Crystal record: Ti3AlP (Cmcm)

Ti3AlP was modelled from Ti3AlN (Cmcm) by replacing N by P.

Method
Structure relaxed by r2SCAN in our DFT code. Also run on that structure: LDA (VASP). Relaxed separately: PBEsol (our DFT code) and BEEF-vdW (VASP).

Computing times, on virtual CPUs of a shared AMD EPYC server
Method | k-points | One run
r2SCAN (our DFT code) | 11×11×4 | 86 s on 1 CPU
PBEsol (our DFT code) | 11×11×4 | 57 s on 1 CPU
BEEF-vdW (VASP) | 11×11×4 | not given
LDA (VASP) | 11×11×4 | not given
One run is the wall time to compute the 10-atom cell from scratch, at fixed geometry with those k-points, plus any analysis of its bands, orbitals and charges, which differs between methods.

The formation energy's elemental references include orthorhombic P. BEEF-vdW is a GGA with nonlocal correlation for dispersion forces, fitted with surface chemistry in mind. The density of states is a broadened average over interpolated bands, and can be 20% or more from the value at the Fermi level itself.

Structure
The crystal is orthorhombic (Cmcm). Its primitive cell in POSCAR format:
Ti3AlP
1.0
1.688 -5.4584 0
1.688 5.4584 0
0 0 9.0836
P Al Ti
2 2 6
Direct
0 0 0
0 0 0.5
0.2449 0.7551 0.25
0.7551 0.2449 0.75
0.9465 0.0535 0.25
0.0535 0.9465 0.75
0.6472 0.3528 0.0411
0.3528 0.6472 0.9589
0.3528 0.6472 0.5411
0.6472 0.3528 0.4589

Properties
Formation energy (eV/atom): r2SCAN gives −0.662, PBEsol gives −0.632, BEEF-vdW gives −0.575
Volume per atom (Å³): r2SCAN gives 16.74, PBEsol gives 16.34, BEEF-vdW gives 16.82
Bulk modulus (GPa): r2SCAN gives 120, PBEsol gives 120
Density of states within 0.4 eV of E_F (states/eV per atom): r2SCAN gives 0.77, PBEsol gives 0.83, BEEF-vdW gives 0.87, LDA gives 0.87
Shear modulus (GPa): r2SCAN gives 61, PBEsol gives 53
Debye temperature from elasticity (K): r2SCAN gives 506, PBEsol gives 470

It has no band gap in r2SCAN, and the states at the Fermi level are mainly Ti d. The machine-learned potential SevenNet-0 has no result, as it relaxes the crystal to another structure.

Stability
At 0 K, PBEsol finds no imaginary vibration at the zone centre.